Relaxed structures: Tl3In2I5

Films of Tl3In2I5 were cut with (100) or (110) faces. Each has the bulk's composition, and bare surfaces. Indices refer to the conventional cell of the ordered crystal (C2/m). On the cubic axes of the simpler crystal in which In and Tl aren't told apart, (100) is of the type {211} and (110) is of the type {321}. The in-plane lattice was held at the bulk's, and all atoms relaxed.

The (100) surface of Tl3In2I5 (C2/m), 14.0 Å film, relaxed in HSE06:
20
Lattice="5.0057 0 0 0 12.2567 0 0 0 25.6631" pbc="T T F"
I 2.503 5.029 6.498
Tl 2.503 0.727 7.319
In 0 3.573 7.842
I 0 10.897 8.226
Tl 2.503 7.908 8.609
I 0 5.906 10.029
I 2.503 1.792 10.361
In 0 11.877 11.397
I 2.503 9.4 11.713
Tl 2.503 4.519 12.305
Tl 0 7.742 13.358
I 0 2.861 13.95
In 2.503 0.384 14.266
I 0 10.469 15.302
I 2.503 6.355 15.634
Tl 0 4.353 17.054
I 2.503 1.364 17.437
In 2.503 8.688 17.822
Tl 0 11.534 18.344
I 0 7.232 19.165

The (100) surface of Tl3In2I5 (C2/m), 14.0 Å film, relaxed in PBEsol:
20
Lattice="4.8461 0 0 0 11.8648 0 0 0 25.6631" pbc="T T F"
I 2.423 4.712 6.734
Tl 2.423 0.784 7.536
In 0 3.255 8.078
I 0 10.518 8.498
Tl 2.423 7.714 8.701
I 0 5.691 10.063
I 2.423 1.81 10.538
In 0 11.488 11.602
I 2.423 9.043 11.762
Tl 2.423 4.565 12.34
Tl 0 7.304 13.323
I 0 2.826 13.901
In 2.423 0.381 14.062
I 0 10.059 15.125
I 2.423 6.178 15.6
Tl 0 4.155 16.963
I 2.423 1.351 17.165
In 2.423 8.614 17.585
Tl 0 11.085 18.128
I 0 7.157 18.93

The (100) surface of Tl3In2I5 (C2/m), 14.0 Å film, relaxed in r2SCAN:
20
Lattice="4.966 0 0 0 12.1561 0 0 0 25.6631" pbc="T T F"
I 2.483 4.907 6.525
Tl 2.483 0.807 7.385
In 0 3.47 7.877
I 0 10.801 8.332
Tl 2.483 7.902 8.604
I 0 5.832 9.983
I 2.483 1.827 10.431
In 0 11.766 11.458
I 2.483 9.248 11.719
Tl 2.483 4.608 12.306
Tl 0 7.552 13.357
I 0 2.913 13.944
In 2.483 0.395 14.205
I 0 10.334 15.232
I 2.483 6.329 15.68
Tl 0 4.259 17.059
I 2.483 1.359 17.331
In 2.483 8.691 17.786
Tl 0 11.354 18.278
I 0 7.254 19.138

The (110) surface of Tl3In2I5 (C2/m), 9.2 Å film, relaxed in HSE06:
20
Lattice="8.6695 0.001 0 -2.8956 10.8106 0 0 0 21.2513" pbc="T T F"
In 1.581 4.141 6.545
I 4.205 9.363 6.607
I 0.065 6.756 7.382
Tl 5.912 1.452 7.48
Tl -1.616 9.733 8.207
I 4.22 4.678 8.286
I 0.155 2.332 8.96
Tl 2.829 7.754 9.174
In 7.169 5.346 10.078
I 4.266 0.117 10.153
I 5.841 8.381 11.099
In 2.939 3.152 11.173
Tl 7.278 0.744 12.077
I 1.282 6.165 12.292
I 5.887 3.82 12.965
Tl 0.158 9.574 13.044
Tl 4.195 7.046 13.771
I 1.373 1.741 13.87
I 3.006 9.946 14.644
In -0.144 4.356 14.706

The (110) surface of Tl3In2I5 (C2/m), 9.2 Å film, relaxed in PBEsol:
20
Lattice="8.3941 0.0014 0 -2.8031 10.4635 0 0 0 21.2513" pbc="T T F"
In 1.55 3.957 6.67
I 4.067 9.006 6.695
I 0.052 6.54 7.456
Tl 5.708 1.407 7.558
Tl -1.538 9.422 8.273
I 4.15 4.548 8.353
I 0.147 2.234 9.055
Tl 2.733 7.506 9.256
In 6.957 5.155 10.108
I 4.115 0.113 10.166
In 2.83 3.071 11.144
I 5.672 8.113 11.085
Tl 7.054 0.72 11.995
I 1.246 5.991 12.197
I 5.636 3.678 12.898
Tl 0.127 9.265 12.978
Tl 4.078 6.819 13.694
I 1.34 1.684 13.795
In -0.158 4.267 14.581
I 2.917 9.683 14.556

The (110) surface of Tl3In2I5 (C2/m), 9.2 Å film, relaxed in r2SCAN:
20
Lattice="8.5999 0 0 -2.8737 10.7229 0 0 0 21.2513" pbc="T T F"
In 1.585 4.07 6.557
I 4.153 9.246 6.666
I 0.06 6.659 7.406
Tl 5.852 1.441 7.5
Tl -1.573 9.653 8.201
I 4.199 4.669 8.282
I 0.171 2.291 8.976
Tl 2.782 7.684 9.245
In 7.107 5.278 10.08
I 4.21 0.128 10.177
I 5.815 8.3 11.074
In 2.918 3.15 11.172
Tl 7.243 0.744 12.006
I 1.254 6.136 12.275
I 5.826 3.759 12.969
Tl 0.124 9.498 13.05
I 1.365 1.769 13.845
Tl 4.173 6.987 13.751
I 2.999 9.904 14.585
In -0.16 4.358 14.695
